Zr2NbIr (Ama2)

This crystal was modelled from Ta2NbIr (Ama2) by replacing Ta by Zr.

How was it computed?
Structure relaxed by r2SCAN in our DFT code. Relaxed separately: the hybrid HSE06 (our DFT code).

Computing times, on virtual CPUs of a shared AMD EPYC server
Method | k-points | One run
r2SCAN (our DFT code) | 7×7×7 | 2 min on 1 CPU
r2SCAN+D3(BJ)-ATM (our DFT code) | 7×7×7 | 71 s on 1 CPU
HSE06 (our DFT code) | 6×6×6 | 2 min on 6 CPUs
One run is the wall time to compute the 8-atom cell from scratch, at fixed geometry with those k-points, plus any analysis of its bands, orbitals and charges, which differs between methods.

The resistivity is only the part that phonons cause in a perfect, ordered crystal, by the Boltzmann equation with harmonic phonons and no thermal expansion. In tests, half of 74 compounds measured 1.1 to 2 times r2SCAN's value, or 1.2 to 2.1 times PBEsol's, in part from their defects. A quarter measured more, carbides often several times as much, and a few about a third less than was computed. Spin-orbit coupling is left out, and can matter with Ir: in tests with Ta, W, Re, Ir and Pt, leaving it out put the resistivity 4 to 36% low. With a mean free path under about 3 nm a real metal's resistivity begins to saturate. That is left out, and may be why PBEsol puts titanium's and vanadium's about 25% high. Vanadium's is 60% high in r2SCAN, which makes its coupling too strong. The mean over directions is the inverse of the mean conductivity, and is near a polycrystal's value. HSE06 tends to make a metal's bands too wide and its moments too large, so a GGA is often nearer to measurement.

Where are the atoms?
The crystal is orthorhombic (Ama2). Its primitive cell in fractional coordinates:
a, b, c = 5.368, 5.287, 5.287 Å; α, β, γ = 89.73°, 90°, 90°
Nb 0.25 0.5022 0.7472
Nb 0.75 0.7472 0.5022
Zr 0 0.9984 0.9984
Zr 0.5 0.9984 0.9984
Zr 0.25 0.4991 0.2514
Zr 0.75 0.2514 0.4991
Ir 0.25 0.9959 0.5041
Ir 0.75 0.5041 0.9959

What does the calculation predict?
Formation energy (eV/atom): r2SCAN gives −0.465, HSE06 gives −0.475
Volume per atom (Å³): r2SCAN gives 18.76, HSE06 gives 18.61
Resistivity from phonons at 300 K (mean over directions), in μΩ cm: r2SCAN gives 81.2

It has no band gap in r2SCAN, and the states at the Fermi level are mainly Zr d and Nb d. It has none in HSE06 either. GAM in the program VASP disagrees on the formation energy, giving −0.287 eV/atom. PBEsol in our DFT code disagrees on the resistivity from phonons at 300 K (mean over directions), giving 57.4 μΩ cm.

What is known of its stability?
At 0 K, r2SCAN finds no imaginary vibration in a supercell of 64 atoms.